Relaxed structures: CoNbS4

In a sheet of CoNbS4, every Co atom was replaced by Ti, V or Ga. Each began in the structure of CoNbS4, and the atoms and the in-plane lattice relaxed within its symmetry.

A sheet of GaNbS4, unstable to distortion according to a learned potential, relaxed in PBE (VASP):
6
Lattice="0 -5.7555 0 3.4571 0 0 0 0 16.0699" pbc="T T F"
S 0 -3.765 6.486
S 1.729 -0.991 6.46
Nb 1.729 -2.871 8.035
Ga 0 -0.088 8.035
S 0 -3.765 9.584
S 1.729 -0.991 9.61

A sheet of TiNbS4, held on the lattice of CoNbS4, spin-polarized, relaxed in PBE (VASP):
6
Lattice="0 -5.3854 0 3.357 0 0 0 0 16.1354" pbc="T T F"
S 0 -3.593 6.497
S 1.678 -0.865 6.497
Nb 1.678 -2.709 8.068
Ti 0 -0.043 8.068
S 0 -3.593 9.638
S 1.678 -0.865 9.638
